Relaxed structures: Nb2MnCoSb2

One point defect at a time was put into Nb2MnCoSb2: Mn-on-Co antisite; Nb vacancy (10-fold site). The perfect cell has 24 atoms. Its lattice was held, and the atoms relaxed.

A neutral Mn-on-Co antisite in Nb2MnCoSb2 (R3m), 24-atom cell, spin-polarized, relaxed in PBE (Quantum ESPRESSO):
{"group": "R3m", "cell": {"a": 8.488, "c": 20.587}, "sites": [["Co", "9b", 0.1678, 0.3356, 0.2075], ["Mn", "3a", 0, 0, 0.3762], ["Mn", "3a", 0, 0, 0.8746], ["Mn", "9b", 0.0015, 0.5008, 0.376], ["Nb", "3a", 0, 0, 0.0006], ["Nb", "3a", 0, 0, 0.4993], ["Nb", "9b", 0.0018, 0.5009, 0.4989], ["Nb", "9b", 0.1674, 0.3349, 0.3346], ["Sb", "3a", 0, 0, 0.25], ["Sb", "3a", 0, 0, 0.7499], ["Sb", "9b", 0.0006, 0.5003, 0.7492], ["Sb", "9b", 0.167, 0.334, 0.5836]]}

A neutral Nb vacancy (10-fold site) in Nb2MnCoSb2 (R3m), 24-atom cell, spin-polarized, relaxed in PBE (Quantum ESPRESSO):
{"group": "R3m", "cell": {"a": 8.488, "c": 20.587}, "sites": [["Co", "3a", 0, 0, 0.8698], ["Co", "9b", 0.1668, 0.3335, 0.2079], ["Mn", "3a", 0, 0, 0.3758], ["Mn", "9b", 0.002, 0.501, 0.376], ["Nb", "3a", 0, 0, 0.4996], ["Nb", "9b", 0, 0.5, 0.4996], ["Nb", "9b", 0.0015, 0.5008, 0.0007], ["Sb", "3a", 0, 0, 0.2502], ["Sb", "3a", 0, 0, 0.7492], ["Sb", "9b", 0.0022, 0.5011, 0.7497], ["Sb", "9b", 0.1698, 0.3395, 0.5841]]}
